Relaxed structures: WMoCo

In WMoCo, every W atom was replaced by Ti, Nb or Ta. Each began in the structure of WMoCo, and the atoms and the lattice relaxed within its symmetry.

WMoCo (Imm2), relaxed in r2SCAN:
{"group": "Imm2", "cell": {"a": 2.663, "b": 3.484, "c": 9.097}, "sites": [["Co", "2a", 0, 0, 0.6751], ["Mo", "2a", 0, 0, 0.0055], ["W", "2a", 0, 0, 0.3193]]}

WMoCo (Imm2), relaxed in HSE06:
{"group": "Imm2", "cell": {"a": 2.629, "b": 3.526, "c": 9.01}, "sites": [["Co", "2a", 0, 0, 0.6755], ["Mo", "2a", 0, 0, 0.0042], ["W", "2a", 0, 0, 0.3203]]}

TiMoCo (Imm2), unstable to distortion according to a learned potential, relaxed in r2SCAN:
{"group": "Imm2", "cell": {"a": 2.829, "b": 3.262, "c": 9.024}, "sites": [["Co", "2a", 0, 0, 0.6674], ["Mo", "2a", 0, 0, 0.008], ["Ti", "2a", 0, 0, 0.3247]]}

NbMoCo (I4mm), unstable to distortion according to a learned potential, relaxed in r2SCAN:
{"group": "I4mm", "cell": {"a": 2.687, "c": 12.018}, "sites": [["Co", "2a", 0, 0, 0.6618], ["Mo", "2a", 0, 0, 0.018], ["Nb", "2a", 0, 0, 0.3201]]}

TaMoCo (I4mm), spin-polarized, unstable to distortion according to a learned potential, relaxed in r2SCAN (doubtful):
{"group": "I4mm", "cell": {"a": 3.162, "c": 9.056}, "sites": [["Co", "2a", 0, 0, 0.336], ["Mo", "2a", 0, 0, 0.9942], ["Ta", "2a", 0, 0, 0.6699]]}

TaMoCo (I4mm), spin-polarized, unstable to distortion according to a learned potential, relaxed in HSE06 (doubtful):
{"group": "I4mm", "cell": {"a": 3.175, "c": 9.07}, "sites": [["Co", "2a", 0, 0, 0.6639], ["Mo", "2a", 0, 0, 0.0053], ["Ta", "2a", 0, 0, 0.3307]]}

TiMoCo (Imm2), held on the lattice of WMoCo, relaxed in PBEsol:
{"group": "Imm2", "cell": {"a": 2.658, "b": 3.451, "c": 9.066}, "sites": [["Co", "2a", 0, 0, 0.6666], ["Mo", "2a", 0, 0, 0.0107], ["Ti", "2a", 0, 0, 0.3227]]}

TiMoCo (Imm2), held on the lattice of WMoCo, relaxed in r2SCAN:
{"group": "Imm2", "cell": {"a": 2.663, "b": 3.485, "c": 9.094}, "sites": [["Co", "2a", 0, 0, 0.6672], ["Mo", "2a", 0, 0, 0.0102], ["Ti", "2a", 0, 0, 0.3226]]}
